Crystal record: Na2Cr3SbO8 (R-3m)

The starting structure is that of Li2Fe3SbO8 (C2/m), with Fe replaced by Cr, and Li replaced by Na.

VASP relaxed the atoms and the lattice in PBE+U, with PBE PAW potentials (O, Na_pv, Cr_pv, Sb), a 520 eV cutoff, Gaussian smearing of 0.05 eV, U = 3.7 eV on Cr d and 4×4×4 k-points along the computed cell's own vectors. r2SCAN was run once at that geometry, with no U, from the same starting spins. Its potential for Cr has the 3p shell in the core. The spins are collinear and spin–orbit coupling is left out, so no moment has an orbital part. An atom's moment is the part within a sphere round it, so the atoms' moments needn't add up to the cell's. In a test, such moments on V to Ni lay typically 0.2 to 0.4 μB from measured ordered moments. In a test, a search of spin orders like the one below ended with antiparallel spins for three in four known antiferromagnets, and with parallel ones for seven in eight ferromagnets.

Computing times, on virtual CPUs of a shared server
Method | k-points | Work | Runs | Total CPU time
PBE+U (VASP) | 4×4×4 | 1 cell of 28 atoms, relaxed | 7 | 2.7 h
r2SCAN (VASP) | 4×4×4 | 1 cell of 28 atoms, fixed geometry | 1 | 87 min
A total includes any relaxation, mostly from another method's geometry, and further runs for band edges, spin states, other properties or references, whose cells and meshes can differ.

The PBE+U formation energy is against the pure elements, each relaxed by the same method but with no U on Cr. It includes the fitted corrections of Wang et al. (2021) that the Materials Project uses: −0.687 eV for each O and −1.999 eV for each Cr. In a test on known compounds, such values lay typically 0.05 eV per atom from measured enthalpies, and over 0.18 in one case of ten. It doesn't show whether the crystal is stable against other compounds.

The crystal is trigonal (R-3m). Its 28-atom cell in extended XYZ format, in Å:
28
Lattice="5.3896 -3.1117 0.001 5.3896 3.1117 0.001 -1.7984 -3.1117 10.2052" pbc="T T T"
O 5.389 -3.112 4.171
O 7.186 0 0.934
O 2.055 0 1.22
O 4.362 1.332 1.22
O 4.362 -1.332 1.22
O 8.213 -1.78 3.885
O 2.824 -1.332 3.884
O 5.13 0 3.884
O 1.795 -3.112 9.273
O 3.592 0 6.036
O 3.851 -3.112 6.323
O 6.157 -1.78 6.323
O 0.768 -1.332 6.322
O 4.619 -1.78 8.987
O 4.619 -4.443 8.987
O 6.926 -3.112 8.987
Na 5.389 -3.112 1.986
Na 7.186 0 3.119
Na 1.795 -3.112 7.088
Na 3.592 0 8.221
Cr 2.695 1.556 0
Cr 2.695 -1.556 0
Cr 5.39 0 0.001
Cr 4.49 -1.556 5.104
Cr -0.899 -1.556 5.103
Cr 1.796 0 5.103
Sb 3.593 0 2.552
Sb 5.388 -3.112 7.655

Spin moments in μB, in the same order of atoms:
PBE+U: 0.04 −0.04 −0.04 −0.04 −0.04 0.04 0.04 0.04 −0.04 0.04 0.04 0.04 0.04 −0.04 −0.04 −0.04 0.00 0.00 0.00 0.00 2.99 2.99 2.99 −2.99 −2.99 −2.99 0.00 0.00
r2SCAN: 0.00 0.00 −0.03 −0.03 −0.03 0.03 0.03 0.03 0.00 0.00 0.03 0.03 0.03 −0.03 −0.03 −0.03 0.00 0.00 0.00 0.00 2.93 2.93 2.93 −2.93 −2.93 −2.93 0.00 0.00

Net spin moment of the 28-atom cell: PBE+U gives 0.00 μB, r2SCAN gives 0.00 μB
Formation energy: PBE+U gives −2.211 eV/atom
Volume: PBE+U gives 12.23 Å³ per atom

In PBE+U the state given has antiparallel spins that cancel, and a gap at the computed k-points. Its spins started with sizes of 4 μB on Cr. The cell was doubled to hold this order. The crystal was first relaxed from a start with parallel spins, and two other patterns of signs were then tried at that geometry. The lower lay 4 meV per atom of Cr below the first state, so it was relaxed in its turn and is the one given. The first had parallel spins, with a net moment of 18.00 μB for this cell. So small a difference leaves the true order open. The relaxation kept the symmetry of the atoms and their starting spins. Any distortions of under 0.02 Å were then averaged out. The crystal started in the space group C2/m and ended in R-3m. That change may belong to this one state at 0 K, and need not be seen in a sample.